Monoclinic Rb2KNaCu2Sb2 from first principles

This crystal was built from RbKCuAs (Ama2) by replacing 50% of the K by Na in an ordered pattern, then replacing As by Sb.

Method
We optimised the atoms and lattice with plane-wave HSE06 in VASP, keeping the symmetry. We then ran TPSS (VASP) on the result. For comparison we relaxed it with r2SCAN (VASP) and the machine-learned potential PET-OMat-S.

Computing times, on virtual CPUs of a shared AMD EPYC server
Method | k-points | One run
HSE06 (VASP) | 3×3×3 | 11 min on 16 CPUs
r2SCAN (VASP) | 5×4×4 | 7.5 min on 4 CPUs
TPSS (VASP) | 5×4×4 | 11 min on 2 CPUs
PBEsol0 (VASP) | 3×3×2 | 2.7 min on 12 CPUs
PET-OMat-S | n/a | under 1 s on 1 CPU
One run is the wall time to compute the 8-atom cell from scratch, at fixed geometry with those k-points, plus any analysis of its bands, orbitals and charges, which differs between methods. Semilocal runs correct the energies, forces and stresses of HSE06 (VASP) for a coarse k-mesh, and a single run's time leaves them out.

Spin-orbit coupling is left out of the properties listed below, though the crystal holds Sb. The HSE06 k-mesh is coarse, which can put its gap about 0.05 eV off.

Structure
The crystal is monoclinic (Pm). Its primitive cell in extended XYZ format, in Å:
8
Lattice="6.1709 0 0 0 3.9158 5.187 0 -4.2172 5.4156" pbc="T T T"
Na 1.543 -1.61 7.188
K 4.628 0.898 6.864
Cu 6.086 -0.075 3.438
Cu 3.17 -0.075 3.438
Sb 1.543 -1.968 3.782
Sb 4.628 1.977 3.349
Rb 1.543 2.711 5.337
Rb 4.628 -2.957 5.292

Properties
Band gap (eV): HSE06 gives 1.55, r2SCAN gives 1.19, TPSS gives 1.05
Formation energy (eV/atom): HSE06 gives −0.362, r2SCAN gives −0.366, PET-OMat-S gives −0.271
Volume per atom (Å³): HSE06 gives 33.23, r2SCAN gives 32.67, PET-OMat-S gives 33.45
Bulk modulus (GPa): PET-OMat-S gives 14
Harmonic-mean electron mass (m_e): r2SCAN gives 0.488

In HSE06 the gap is indirect. The hybrid PBEsol0 in the program VASP disagrees on the band gap, giving 2.13 eV. TASK in the program GPAW has no result, as it didn't converge within the allowed steps.

Stability
At 0 K, PET-OMat-S finds no imaginary vibration in a supercell of 64 atoms.